Computed properties of Sr2Zn3Ge (Pmm2)

This crystal was derived from Sr2Al3Ge (Pmm2) by replacing Al by Zn.

r2SCAN: meta-GGA DFT (our DFT code), gave the structure
HSE06: hybrid DFT (our DFT code), relaxed for itself

Computing times, on virtual CPUs of a shared AMD EPYC server
Method | k-points | One run
r2SCAN (our DFT code) | 8×8×5 | 89 s on 1 CPU
r2SCAN+D3(BJ) (our DFT code) | 8×8×5 | 56 s on 1 CPU
MS-B86bl (VASP) | 8×8×5 | not given
HSE06 (our DFT code) | 7×7×4 | 77 s on 4 CPUs
One run is the wall time to compute the 6-atom cell from scratch, at fixed geometry with those k-points, plus any analysis of its bands, orbitals and charges, which differs between methods.

The plasma energy is the unscreened one, from the bands' slopes on the Fermi surface, which was sampled on a fine grid of its own, and not on the k-mesh. It is not the plasmon's energy, which is shifted by transitions between bands. Among metals that have been measured, Drude fits to optical data mostly come within 10% of such values for simple and noble metals. They are up to about 40% lower for transition metals and their compounds, and lower still for strongly correlated ones. The mean over directions is a root mean square. The resistivity is only the part that phonons cause in a perfect, ordered crystal, by the Boltzmann equation with harmonic phonons and no thermal expansion. In tests, half of 74 compounds measured 1.1 to 2 times r2SCAN's value, or 1.2 to 2.1 times PBEsol's, in part from their defects. A quarter measured more, carbides often several times as much, and a few about a third less than was computed. The mean over directions is the inverse of the mean conductivity, and is near a polycrystal's value. HSE06 tends to make a metal's bands too wide and its moments too large, so a GGA is often nearer to measurement.

Formation energy (eV/atom): r2SCAN gives −0.412, HSE06 gives −0.353
Volume per atom (Å³): r2SCAN gives 25.00, HSE06 gives 25.75
Resistivity from phonons at 300 K (mean over directions), in μΩ cm: r2SCAN gives 30.7
Drude plasma energy (mean over directions), in eV: r2SCAN gives 4.00

It has no band gap in r2SCAN. It has none in HSE06 either.

At 0 K, r2SCAN finds no imaginary vibration in a supercell of 108 atoms.

data_Sr2Zn3Ge
_symmetry_space_group_name_H-M 'Pmm2'
_symmetry_Int_Tables_number 25
_cell_length_a 4.306
_cell_length_b 4.522
_cell_length_c 7.704
_cell_angle_alpha 90
_cell_angle_beta 90
_cell_angle_gamma 90
loop_
_atom_site_label
_atom_site_fract_x
_atom_site_fract_y
_atom_site_fract_z
Zn1 0 0.5 0.3274
Zn2 0 0.5 0.6584
Zn3 0.5 0.5 0.8366
Ge1 0.5 0.5 0.1628
Sr1 0 0 0.0071
Sr2 0.5 0 0.4885